Relaxed structures: PbHfO3

In PbHfO3, every Hf atom was replaced by Ti, Zr or Sn. Each began in the structure of PbHfO3, and the atoms and the lattice relaxed within its symmetry.

PbHfO3 (Pm-3m), unstable to distortion according to a learned potential, relaxed in LDA (ABINIT):
{"group": "Pm-3m", "cell": {"a": 4.064}, "sites": [["Hf", "1b", 0.5, 0.5, 0.5], ["O", "3c", 0, 0.5, 0.5], ["Pb", "1a", 0, 0, 0]]}

PbTiO3 (Pm-3m), unstable to distortion according to a learned potential, relaxed in LDA (ABINIT):
{"group": "Pm-3m", "cell": {"a": 3.883}, "sites": [["O", "3c", 0, 0.5, 0.5], ["Pb", "1a", 0, 0, 0], ["Ti", "1b", 0.5, 0.5, 0.5]]}

PbTiO3 (Pm-3m), held on the lattice of PbHfO3, relaxed in LDA (ABINIT):
{"group": "Pm-3m", "cell": {"a": 4.064}, "sites": [["O", "3c", 0, 0.5, 0.5], ["Pb", "1a", 0, 0, 0], ["Ti", "1b", 0.5, 0.5, 0.5]]}
